Relaxed structures from a DFT study of Cu on Al's site in AlP (F-43m)

They can include metastable forms, forms that only their symmetry keeps from distorting, and reference structures, such as a clean host or a free molecule. Many lattices were held, and may come from another functional.

A supercell with the defect (31 Al, 1 Cu and 32 P atoms, charge -2), relaxed in r2SCAN:
64
Lattice="0 10.945 0 -10.945 0 0 0 0 10.945" pbc="T T T"
Al -5.472 0 0
Cu 0 0.001 -0.001
Al -8.245 2.7 0.042
Al -5.472 5.473 0
Al 0 5.473 0
Al -2.699 8.246 0.042
P -9.613 1.332 1.333
P -1.332 9.613 1.332
P -4.094 1.366 1.367
P -6.84 4.105 1.365
P -1.367 4.093 1.367
P -4.106 6.839 1.365
P -9.579 6.851 1.367
P -6.852 9.578 1.367
Al -8.245 0.043 2.699
Al -10.902 2.7 2.699
Al -5.471 2.729 2.728
Al -8.216 5.474 2.728
Al -2.728 5.472 2.728
Al -5.473 8.217 2.728
Al -0.042 8.246 2.699
Al -2.699 10.903 2.699
P -6.84 1.364 4.106
P -1.367 1.366 4.094
P -9.581 4.105 4.106
P -4.103 4.102 4.103
P -6.843 6.842 4.103
P -1.365 6.839 4.106
P -9.579 9.578 4.094
P -4.106 9.58 4.106
Al -5.472 0 5.472
Al 0 0 5.472
Al -8.216 2.729 5.473
Al -2.728 2.729 5.471
Al -5.472 5.473 5.472
Al 0 5.473 5.472
Al -8.216 8.217 5.471
Al -2.728 8.217 5.473
P -4.106 1.364 6.84
P -6.843 4.102 6.843
P -1.365 4.105 6.84
P -9.581 6.839 6.84
P -4.103 6.842 6.843
P -6.84 9.58 6.84
P -9.579 1.366 6.852
P -1.367 9.578 6.852
Al -2.699 0.043 8.245
Al -5.473 2.729 8.216
Al -0.042 2.7 8.245
Al -8.216 5.472 8.216
Al -2.728 5.474 8.216
Al -10.902 8.246 8.245
Al -5.471 8.217 8.216
Al -8.245 10.903 8.245
P -1.333 1.332 9.613
P -6.852 1.366 9.579
P -9.579 4.093 9.579
P -4.106 4.105 9.581
P -6.84 6.839 9.581
P -1.367 6.851 9.579
P -9.614 9.613 9.614
P -4.094 9.578 9.579
Al -2.699 2.7 10.902
Al -8.245 8.246 10.902

A supercell with the defect (107 Al, 1 Cu and 108 P atoms, charge -2), relaxed in r2SCAN:
216
Lattice="0 16.4175 0 -16.4175 0 0 0 0 16.4175" pbc="T T T"
Al -10.967 0 0
Al -5.45 0 0
Cu -0.001 -0.001 0.001
Al -13.722 2.695 0.045
Al -8.209 2.732 0
Al -10.949 5.469 0.005
Al 0 5.45 0
Al -13.686 8.209 0
Al -8.209 8.209 0
Al -2.732 8.209 0
Al -5.469 10.949 0.004
Al 0 10.968 0
Al -8.208 13.686 0
Al -2.695 13.723 0.043
P -15.087 1.33 1.331
P -1.33 15.088 1.33
P -9.581 1.367 1.367
P -4.088 1.367 1.366
P -12.312 4.105 1.363
P -6.839 4.102 1.369
P -1.366 4.088 1.366
P -15.051 6.836 1.367
P -9.576 6.842 1.368
P -4.102 6.839 1.369
P -12.315 9.579 1.369
P -6.842 9.576 1.368
P -1.367 9.581 1.367
P -15.051 12.33 1.366
P -9.579 12.315 1.369
P -4.105 12.313 1.362
P -12.33 15.051 1.366
P -6.836 15.051 1.367
Al -13.721 0.045 2.696
Al -8.208 0 2.732
Al -16.372 2.696 2.696
Al -10.956 2.735 2.736
Al -5.457 2.724 2.723
Al -13.682 5.462 2.736
Al -8.208 5.469 2.734
Al -2.723 5.457 2.723
Al -10.948 8.21 2.734
Al -5.469 8.208 2.734
Al 0 8.209 2.732
Al -8.209 10.949 2.734
Al -13.694 10.961 2.723
Al -2.735 10.957 2.734
Al -10.96 13.694 2.723
Al -5.461 13.683 2.734
Al -0.043 13.723 2.695
Al -2.695 16.374 2.695
P -12.312 1.363 4.107
P -6.839 1.369 4.102
P -1.366 1.366 4.088
P -15.055 4.106 4.107
P -9.577 4.104 4.104
P -4.102 4.102 4.102
P -12.314 6.841 4.104
P -6.84 6.84 4.104
P -1.369 6.839 4.102
P -15.049 9.579 4.102
P -9.577 9.578 4.104
P -4.103 9.577 4.103
P -12.316 12.316 4.102
P -6.84 12.314 4.103
P -1.362 12.313 4.105
P -9.579 15.049 4.102
P -15.051 15.052 4.088
P -4.105 15.056 4.105
Al 0 0 5.45
Al -10.948 0.004 5.469
Al -13.682 2.735 5.462
Al -8.208 2.734 5.469
Al -2.723 2.724 5.457
Al -16.413 5.469 5.469
Al -10.947 5.471 5.471
Al -5.468 5.468 5.468
Al -13.683 8.21 5.469
Al -8.209 8.209 5.47
Al -2.734 8.208 5.469
Al -10.95 10.95 5.468
Al -5.47 10.947 5.47
Al -0.004 10.949 5.469
Al -13.694 13.694 5.457
Al -8.209 13.684 5.469
Al -2.735 13.683 5.461
Al -5.469 16.413 5.469
P -15.051 1.367 6.837
P -9.575 1.368 6.842
P -4.102 1.369 6.839
P -12.314 4.104 6.841
P -6.84 4.104 6.84
P -1.369 4.102 6.839
P -15.049 6.842 6.842
P -9.577 6.841 6.841
P -4.104 6.84 6.84
P -12.313 9.578 6.84
P -6.84 9.577 6.84
P -1.368 9.576 6.842
P -15.049 12.315 6.839
P -9.577 12.314 6.84
P -4.103 12.314 6.84
P -12.315 15.049 6.839
P -6.842 15.05 6.842
P -1.367 15.051 6.836
Al -13.686 0 8.209
Al -8.209 0 8.209
Al -2.732 0 8.208
Al -10.949 2.734 8.21
Al -5.469 2.734 8.208
Al 0 2.732 8.209
Al -13.684 5.469 8.21
Al -8.209 5.47 8.209
Al -2.734 5.469 8.208
Al -10.947 8.209 8.209
Al -5.47 8.209 8.208
Al 0 8.209 8.209
Al -13.683 10.949 8.208
Al -8.209 10.947 8.208
Al -2.734 10.949 8.209
Al -10.948 13.683 8.208
Al -5.469 13.684 8.209
Al 0 13.686 8.208
P -12.315 1.368 9.58
P -6.843 1.368 9.575
P -1.367 1.367 9.581
P -15.049 4.102 9.58
P -9.578 4.104 9.578
P -4.104 4.104 9.577
P -12.314 6.839 9.578
P -6.841 6.841 9.577
P -1.368 6.842 9.576
P -15.049 9.575 9.575
P -9.577 9.577 9.577
P -4.104 9.578 9.577
P -12.314 12.313 9.577
P -6.84 12.314 9.577
P -1.369 12.315 9.579
P -9.576 15.049 9.576
P -4.102 15.049 9.579
P -15.051 15.05 9.581
Al -5.469 0.004 10.948
Al -8.21 2.734 10.949
Al -5.471 5.471 10.947
Al -0.005 5.469 10.949
Al -13.684 8.207 10.949
Al -8.209 8.209 10.947
Al -2.734 8.21 10.948
Al -16.413 10.948 10.948
Al -10.947 10.947 10.947
Al -5.468 10.95 10.95
Al -8.208 13.683 10.948
Al -10.949 16.412 10.949
Al 0 0 10.967
Al -13.695 2.723 10.961
Al -2.736 2.735 10.956
Al -10.95 5.467 10.95
Al -13.682 13.682 10.956
Al -2.723 13.694 10.96
P -15.052 1.365 12.33
P -9.58 1.368 12.315
P -4.107 1.363 12.312
P -12.316 4.101 12.316
P -6.841 4.104 12.314
P -1.363 4.105 12.312
P -15.049 6.838 12.315
P -9.578 6.839 12.314
P -4.104 6.841 12.314
P -12.314 9.576 12.314
P -6.84 9.578 12.313
P -1.369 9.579 12.315
P -15.055 12.311 12.312
P -9.577 12.313 12.314
P -4.102 12.316 12.315
P -6.839 15.049 12.315
P -12.312 15.054 12.312
P -1.366 15.051 12.33
Al -8.209 0 13.686
Al -2.696 0.045 13.721
Al -10.961 2.723 13.695
Al -5.462 2.735 13.682
Al -0.045 2.695 13.722
Al -13.695 5.456 13.695
Al -8.21 5.469 13.684
Al -2.736 5.462 13.682
Al -10.949 8.207 13.684
Al -5.469 8.21 13.683
Al 0 8.209 13.686
Al -8.208 10.949 13.683
Al -13.682 10.955 13.682
Al -2.723 10.961 13.694
Al -16.372 13.722 13.721
Al -10.956 13.682 13.682
Al -5.457 13.694 13.694
Al -13.722 16.372 13.722
P -9.58 4.102 15.049
P -12.315 6.838 15.049
P -6.843 6.842 15.049
P -9.575 9.575 15.049
P -4.102 9.579 15.049
P -6.839 12.315 15.049
P -1.331 1.33 15.087
P -12.33 1.365 15.052
P -6.837 1.367 15.051
P -15.052 4.087 15.052
P -4.107 4.106 15.055
P -1.367 6.836 15.051
P -15.051 9.581 15.051
P -12.312 12.311 15.055
P -1.366 12.33 15.051
P -15.088 15.086 15.088
P -9.581 15.05 15.051
P -4.088 15.052 15.051
Al -2.696 2.696 16.372
Al -5.469 5.469 16.413
Al -10.948 10.948 16.413
Al -13.721 13.722 16.372

A supercell with the defect (31 Al, 1 Cu and 32 P atoms, charge -2), relaxed in HSE06 with r2SCAN's correction to the forces for the k-mesh:
64
Lattice="0 10.9393 0 -10.9393 0 0 0 0 10.9393" pbc="T T T"
Al -5.469 0 0
Al -8.237 2.702 0.043
Al 0 5.47 0
Al -2.701 8.238 0.043
P -9.6 1.339 1.341
P -1.34 9.599 1.34
P -4.092 1.365 1.366
P -6.835 4.105 1.364
P -1.366 4.09 1.366
P -9.574 6.847 1.366
P -4.105 6.834 1.365
P -6.849 9.573 1.366
Al -8.238 0.044 2.701
Al -10.896 2.702 2.701
Al -5.468 2.728 2.726
Al -8.212 5.471 2.726
Al -2.727 5.469 2.727
Al -5.471 8.213 2.727
Al -0.043 8.238 2.701
Al -2.701 10.896 2.701
P -6.835 1.363 4.105
P -1.366 1.365 4.092
P -9.576 4.104 4.105
P -4.101 4.1 4.101
P -6.84 6.838 4.101
P -1.365 6.834 4.105
P -9.574 9.573 4.092
P -4.105 9.575 4.105
Al -5.469 0.001 5.469
Al 0 0 5.469
Al -8.212 2.728 5.47
Al -2.726 2.728 5.468
Al -10.938 5.47 5.469
Al -5.469 5.47 5.469
Al -8.212 8.213 5.468
Al -2.727 8.213 5.471
P -9.574 1.365 6.848
P -4.105 1.363 6.835
P -6.839 4.1 6.839
P -1.364 4.105 6.835
P -9.576 6.834 6.835
P -4.101 6.838 6.84
P -6.835 9.575 6.835
P -1.366 9.573 6.849
Al -2.701 0.044 8.238
Al -5.47 2.728 8.212
Al -0.043 2.702 8.237
Al -8.212 5.469 8.212
Al -2.726 5.471 8.212
Al -10.896 8.238 8.238
Al -5.468 8.213 8.212
Al -8.237 10.896 8.237
P -1.341 1.34 9.6
P -6.848 1.365 9.574
P -9.574 4.091 9.574
P -4.105 4.104 9.576
P -6.835 6.834 9.576
P -1.366 6.847 9.574
P -9.6 9.599 9.6
P -4.092 9.573 9.574
Cu -10.937 0.003 10.936
Al -2.701 2.702 10.896
Al -5.469 5.47 10.938
Al -8.238 8.238 10.896

A supercell with the defect (31 Al, 1 Cu and 32 P atoms, charge -2), relaxed in PBEsol with r2SCAN's correction to the forces for the k-mesh:
64
Lattice="0 10.9427 0 -10.9427 0 0 0 0 10.9427" pbc="T T T"
Al -5.471 0 0
Al -8.245 2.698 0.045
Al -5.471 5.472 0
Al 0 5.472 0
Al -2.696 8.247 0.044
P -9.624 1.319 1.321
P -1.317 9.626 1.317
P -4.091 1.366 1.366
P -6.84 4.103 1.364
P -1.367 4.09 1.367
P -4.103 6.84 1.363
P -9.577 6.852 1.366
P -6.853 9.576 1.367
Al -8.244 0.045 2.698
Al -10.897 2.699 2.698
Al -5.469 2.728 2.727
Al -8.215 5.473 2.727
Al -2.727 5.471 2.727
Al -5.472 8.216 2.727
Al -0.044 8.247 2.696
Al -2.696 10.898 2.696
P -6.84 1.363 4.105
P -1.366 1.366 4.091
P -9.579 4.103 4.105
P -4.102 4.101 4.102
P -6.841 6.841 4.102
P -1.363 6.84 4.103
P -9.577 9.576 4.091
P -4.103 9.58 4.103
Al -5.471 0 5.471
Al 0 0 5.471
Al -8.215 2.727 5.474
Al -2.727 2.728 5.469
Al -5.471 5.472 5.471
Al 0 5.472 5.471
Al -8.215 8.215 5.469
Al -2.727 8.216 5.472
P -4.105 1.363 6.84
P -6.842 4.101 6.842
P -1.364 4.103 6.84
P -9.579 6.838 6.84
P -4.102 6.841 6.841
P -6.84 9.579 6.84
P -9.578 1.365 6.854
P -1.367 9.576 6.853
Al -2.698 0.045 8.244
Al -5.474 2.727 8.215
Al -0.045 2.698 8.245
Al -8.215 5.469 8.215
Al -2.727 5.473 8.215
Al -10.897 8.245 8.244
Al -5.469 8.215 8.215
Al -8.245 10.897 8.245
P -1.322 1.319 9.624
P -6.854 1.365 9.578
P -9.578 4.089 9.578
P -4.105 4.103 9.58
P -6.84 6.838 9.58
P -1.366 6.852 9.577
P -9.624 9.622 9.624
P -4.091 9.576 9.577
Cu -10.94 0.004 10.939
Al -2.698 2.699 10.897
Al -8.244 8.245 10.897
